Relaxed structures: Rb5H3Cl2

One point defect at a time was put into Rb5H3Cl2: H vacancy (6-fold site); Cl vacancy; Rb vacancy (12-fold site). The perfect cell has 30 atoms. Its lattice was held, and the atoms relaxed.

Rb5H3Cl2 (C2/m), relaxed in r2SCAN:
{"group": "C2/m", "cell": {"a": 15.488, "b": 4.381, "c": 11.144, "beta": 125.41}, "sites": [["Cl", "4i", 0.1722, 0.5, 0.2669], ["H", "2d", 0, 0.5, 0.5], ["H", "4i", 0.1138, 0, 0.8749], ["Rb", "2a", 0, 0, 0], ["Rb", "4i", 0.0887, 0, 0.4098], ["Rb", "4i", 0.1977, 0.5, 0.8126]]}

A neutral H vacancy (6-fold site) in Rb5H3Cl2 (C2/m), 30-atom cell, spin-polarized, relaxed in r2SCAN:
{"group": "C2/m", "cell": {"a": 15.488, "b": 13.143, "c": 11.144, "beta": 125.41}, "sites": [["Cl", "4i", 0.1731, 0.5, 0.266], ["Cl", "8j", 0.1721, 0.1657, 0.2643], ["H", "4h", 0, 0.1646, 0.5], ["H", "4i", 0.1117, 0, 0.8712], ["H", "8j", 0.1141, 0.3322, 0.8775], ["Rb", "2a", 0, 0, 0], ["Rb", "4g", 0, 0.3343, 0], ["Rb", "4i", 0.0895, 0, 0.4105], ["Rb", "4i", 0.2031, 0.5, 0.8249], ["Rb", "8j", 0.0914, 0.3273, 0.4062], ["Rb", "8j", 0.1963, 0.1677, 0.8106]]}

A neutral H vacancy (6-fold site) in Rb5H3Cl2 (C2/m), 30-atom cell, spin-polarized, relaxed in PBEsol:
{"group": "C2/m", "cell": {"a": 15.29, "b": 13.01, "c": 11.009, "beta": 125.35}, "sites": [["Cl", "4i", 0.1728, 0.5, 0.2655], ["Cl", "8j", 0.1719, 0.1656, 0.2638], ["H", "4h", 0, 0.1645, 0.5], ["H", "4i", 0.1117, 0, 0.871], ["H", "8j", 0.114, 0.3322, 0.8771], ["Rb", "2a", 0, 0, 0], ["Rb", "4g", 0, 0.3344, 0], ["Rb", "4i", 0.0896, 0, 0.4108], ["Rb", "4i", 0.2025, 0.5, 0.8258], ["Rb", "8j", 0.0919, 0.3269, 0.4064], ["Rb", "8j", 0.1954, 0.1678, 0.8106]]}

A neutral Cl vacancy in Rb5H3Cl2 (C2/m), 30-atom cell, spin-polarized, relaxed in r2SCAN:
29
Lattice="-7.744 -6.5714 0.0142 -7.744 6.5714 0.0142 6.4404 0 -9.0942" pbc="T T T"
Rb -1.297 -6.528 -9.049
Rb -1.297 2.147 -9.049
H -3.876 -2.19 -7.954
H 3.871 0.022 -7.944
H -3.873 2.169 -7.929
Rb 2.193 -2.19 -7.384
Rb -5.576 -0.011 -7.371
Rb 2.168 2.202 -7.385
Cl -0.343 -0.002 -6.675
Cl -8.087 2.192 -6.66
Cl -8.1 -2.19 -6.633
Rb -2.58 -2.19 -5.397
Rb -10.304 0.009 -5.332
Rb -2.56 2.182 -5.347
H -4.539 -4.382 -4.54
H -4.539 0.001 -4.54
H -4.493 4.381 -4.538
Rb 1.29 0.032 -3.752
Rb -6.473 -2.19 -3.706
Rb -6.454 2.158 -3.738
Cl -8.691 -0.007 -2.399
Cl -0.947 2.198 -2.413
Rb -11.237 -2.19 -1.686
Rb -3.509 0.029 -1.68
Rb -11.253 2.162 -1.666
H -5.18 -2.19 -1.121
H -12.931 0 -1.112
H -5.187 2.19 -1.126
Rb -7.744 -2.19 0.008

A neutral Cl vacancy in Rb5H3Cl2 (C2/m), 30-atom cell, spin-polarized, relaxed in PBEsol:
29
Lattice="-7.6447 -6.5048 0.012 -7.6447 6.5048 0.012 6.3553 0 -8.9897" pbc="T T T"
Rb -1.282 -6.458 -8.941
Rb -1.282 2.122 -8.941
H -3.828 -2.168 -7.864
H 3.818 0.019 -7.851
H -3.827 2.149 -7.839
Rb 2.179 -2.168 -7.301
Rb -5.491 -0.012 -7.289
Rb 2.154 2.18 -7.301
Cl -7.998 -2.168 -6.563
Cl -0.34 -0.003 -6.604
Cl -7.985 2.172 -6.592
Rb -2.548 -2.168 -5.337
Rb -10.172 0.009 -5.27
Rb -2.527 2.159 -5.282
H -4.483 -4.338 -4.489
H -4.483 0.001 -4.489
H -4.433 4.337 -4.488
Rb -6.389 -2.168 -3.669
Rb 1.275 0.035 -3.717
Rb -6.37 2.133 -3.705
Cl -8.579 -0.001 -2.368
Cl -0.934 2.169 -2.38
Rb -11.11 -2.168 -1.67
Rb -3.486 0.034 -1.659
Rb -11.13 2.134 -1.647
H -5.112 -2.168 -1.114
H -12.77 -0.006 -1.105
H -5.125 2.174 -1.117
Rb -7.645 -2.168 0.004

A neutral Rb vacancy (12-fold site) in Rb5H3Cl2 (C2/m), 30-atom cell, spin-polarized, relaxed in r2SCAN:
{"group": "C2/m", "cell": {"a": 15.488, "b": 13.143, "c": 11.144, "beta": 125.41}, "sites": [["Cl", "4i", 0.1682, 0.5, 0.2625], ["Cl", "8j", 0.1807, 0.1758, 0.2825], ["H", "2d", 0, 0.5, 0.5], ["H", "4h", 0, 0.1671, 0.5], ["H", "4i", 0.1181, 0, 0.8629], ["H", "8j", 0.1214, 0.3348, 0.882], ["Rb", "4g", 0, 0.3214, 0], ["Rb", "4i", 0.0911, 0, 0.395], ["Rb", "4i", 0.2249, 0.5, 0.8275], ["Rb", "8j", 0.0846, 0.337, 0.4051], ["Rb", "8j", 0.1974, 0.1668, 0.8022]]}

A neutral Rb vacancy (12-fold site) in Rb5H3Cl2 (C2/m), 30-atom cell, spin-polarized, relaxed in PBEsol:
{"group": "C2/m", "cell": {"a": 15.29, "b": 13.01, "c": 11.009, "beta": 125.35}, "sites": [["Cl", "4i", 0.1688, 0.5, 0.2635], ["Cl", "8j", 0.1803, 0.1759, 0.2814], ["H", "2d", 0, 0.5, 0.5], ["H", "4h", 0, 0.1681, 0.5], ["H", "4i", 0.1194, 0, 0.8618], ["H", "8j", 0.121, 0.3349, 0.8819], ["Rb", "4g", 0, 0.3217, 0], ["Rb", "4i", 0.0897, 0, 0.3921], ["Rb", "4i", 0.2256, 0.5, 0.83], ["Rb", "8j", 0.0854, 0.3373, 0.4059], ["Rb", "8j", 0.1966, 0.1669, 0.8023]]}
